Relaxed structures: Ga2AlN2P

In Ga2AlN2P, a fraction x of the Ga atoms was replaced by In. Every composition used one cell of 12 atoms with 4 of these sites, and the atoms and the lattice relaxed.

Ga2AlN2P (C2), relaxed in r2SCAN (VASP):
{"group": "C2", "cell": {"a": 4.826, "b": 14.211, "c": 3.402, "beta": 134.81}, "sites": [["Al", "2a", 0, 0.3571, 0], ["Ga", "2a", 0, 0.6472, 0], ["Ga", "2a", 0, 0.9991, 0], ["N", "2b", 0, 0.0707, 0.5], ["N", "2b", 0, 0.4246, 0.5], ["P", "2b", 0, 0.7513, 0.5]]}

Ga2AlN2P (started in C2), relaxed in PBEsol (VASP) (doubtful: it relaxed to a cell whose proportions differ from the given one's by over 8%):
{"group": "Imm2", "cell": {"a": 3.399, "b": 3.414, "c": 14.214}, "sites": [["Al", "2b", 0, 0.5, 0.3575], ["Ga", "2b", 0, 0.5, 0.6466], ["Ga", "2b", 0, 0.5, 0.9993], ["N", "2a", 0, 0, 0.5706], ["N", "2a", 0, 0, 0.9252], ["P", "2a", 0, 0, 0.2508]]}

InGa3Al2N4P2 (C2), relaxed in PBEsol (VASP) (doubtful: it relaxed to a cell whose proportions differ from the given one's by over 8%):
{"group": "C2", "cell": {"a": 4.897, "b": 14.479, "c": 4.897, "beta": 90.31}, "sites": [["Al", "2a", 0, 0.6448, 0], ["Al", "2b", 0, 0.1465, 0.5], ["Ga", "2a", 0, 0.3514, 0], ["Ga", "2b", 0, 0.5009, 0.5], ["Ga", "2b", 0, 0.8491, 0.5], ["In", "2a", 0, 0.0006, 0], ["N", "4c", 0.2342, 0.5811, 0.2667], ["N", "4c", 0.2347, 0.4232, 0.7331], ["P", "4c", 0.2495, 0.249, 0.2443]]}

InGaAlN2P (C2), relaxed in PBEsol (VASP) (doubtful: it relaxed to a cell whose proportions differ from the given one's by over 8%):
{"group": "C2", "cell": {"a": 4.991, "b": 14.633, "c": 4.965, "beta": 91.15}, "sites": [["Al", "2a", 0, 0.6416, 0], ["Al", "2b", 0, 0.1451, 0.5], ["Ga", "2a", 0, 0.3548, 0], ["Ga", "2b", 0, 0.5034, 0.5], ["In", "2a", 0, 0.0048, 0], ["In", "2b", 0, 0.8473, 0.5], ["N", "4c", 0.2196, 0.4283, 0.7492], ["N", "4c", 0.235, 0.5805, 0.2716], ["P", "4c", 0.2337, 0.2426, 0.2268]]}

In3GaAl2N4P2 (C2), relaxed in PBEsol (VASP) (doubtful: it relaxed to a cell whose proportions differ from the given one's by over 8%):
{"group": "C2", "cell": {"a": 5.041, "b": 15.037, "c": 5.041, "beta": 91.31}, "sites": [["Al", "2a", 0, 0.6479, 0], ["Al", "2b", 0, 0.1465, 0.5], ["Ga", "2b", 0, 0.85, 0.5], ["In", "2a", 0, 0.0034, 0], ["In", "2a", 0, 0.3455, 0], ["In", "2b", 0, 0.5047, 0.5], ["N", "4c", 0.234, 0.9213, 0.2674], ["N", "4c", 0.2498, 0.5871, 0.2455], ["P", "4c", 0.2349, 0.7427, 0.7334]]}

In2AlN2P (C2), relaxed in r2SCAN (VASP):
{"group": "C2", "cell": {"a": 5.124, "b": 15.317, "c": 3.55, "beta": 133.85}, "sites": [["Al", "2a", 0, 0.6454, 0], ["In", "2a", 0, 0.0077, 0], ["In", "2a", 0, 0.3477, 0], ["N", "2b", 0, 0.5868, 0.5], ["N", "2b", 0, 0.9266, 0.5], ["P", "2b", 0, 0.2358, 0.5]]}

In2AlN2P (C2), relaxed in PBEsol (VASP) (doubtful: it relaxed to a cell whose proportions differ from the given one's by over 8%):
{"group": "C2", "cell": {"a": 5.094, "b": 15.406, "c": 3.516, "beta": 133.65}, "sites": [["Al", "2a", 0, 0.3552, 0], ["In", "2a", 0, 0.6511, 0], ["In", "2a", 0, 0.9923, 0], ["N", "2b", 0, 0.0736, 0.5], ["N", "2b", 0, 0.4137, 0.5], ["P", "2b", 0, 0.7641, 0.5]]}
